Magnetic moments of Nd4NiGa18 (I4/mmm)

The starting structure is Materials Project mp-1210207.

VASP relaxed the atoms and the lattice in PBE, with PBE PAW potentials (Ni_pv, Ga_d, Nd_3), a 520 eV cutoff, Gaussian smearing of 0.1 eV and 6×6×6 k-points along the computed cell's own vectors. The spins are collinear and spin–orbit coupling is left out, so no moment has an orbital part. An atom's moment is the part within a sphere round it, so the atoms' moments needn't add up to the cell's.

Computing times, on virtual CPUs of a shared server
Method | k-points | Work | Runs | Total CPU time
PBE (VASP) | 6×6×6 | 1 cell of 23 atoms, relaxed | 4 | 18 h
A total includes any relaxation, mostly from another method's geometry, and further runs for band edges, spin states, other properties or references, whose cells and meshes can differ.

The 4f electrons of Nd are frozen in the core, as in Nd³⁺, so no computed moment includes theirs. By Hund's rules the free ion has 3.27 μB, from spin and orbit together, and a crystal's field can lower that. The PBE formation energy is against the pure elements, each relaxed by the same method, and has no fitted corrections. In a test on known compounds, such values lay typically 0.05 eV per atom from measured enthalpies, and over 0.18 in one case of ten. It doesn't show whether the crystal is stable against other compounds.

Net spin moment of the 23-atom cell, without the 4f electrons of Nd: PBE gives 0.00 μB
Formation energy: PBE gives −0.419 eV/atom
Volume: PBE gives 19.81 Å³ per atom

In PBE the state given has no atom with a moment of 0.1 μB or more, and no gap or one of under 0.1 eV. Its spins started with sizes of 1.5 μB on Ni. The crystal was relaxed from a start with parallel spins. No antiparallel start was tried, and one might keep its moments. The relaxation kept the symmetry of the atoms and their starting spins. Any distortions of under 0.02 Å were then averaged out.

The crystal is tetragonal (I4/mmm). Its 23-atom cell in extended XYZ format, in Å:
23
Lattice="0 -4.4045 0 -4.4045 0 0 2.2023 -2.2023 -23.4821" pbc="T T T"
Ni 0 0 0
Ga -2.202 -2.202 -5.128
Ga 0 -4.405 -18.354
Ga -2.202 -4.405 -22.213
Ga 0 -2.202 -1.269
Ga 0 -2.202 -22.213
Ga -2.202 -4.405 -1.269
Ga -2.202 -4.405 -16.99
Ga 0 -2.202 -6.492
Ga 0 -2.202 -16.99
Ga -2.202 -4.405 -6.492
Ga -2.202 -2.202 -2.686
Ga 0 -4.405 -20.796
Ga -2.202 -2.202 -15.592
Ga 0 -4.405 -7.89
Ga -2.202 -2.202 -13.132
Ga 0 -4.405 -10.35
Ga -2.202 -4.405 -11.741
Ga 0 -2.202 -11.741
Nd -2.202 -2.202 -9.077
Nd 0 -4.405 -14.405
Nd -2.202 -2.202 -19.805
Nd 0 -4.405 -3.677

Spin moments in μB, without the 4f electrons of Nd, in the same order of atoms:
PBE: 0.00 0.00 0.00 0.00 0.00 0.00 0.00 0.00 0.00 0.00 0.00 0.00 0.00 0.00 0.00 0.00 0.00 0.00 0.00 0.00 0.00 0.00 0.00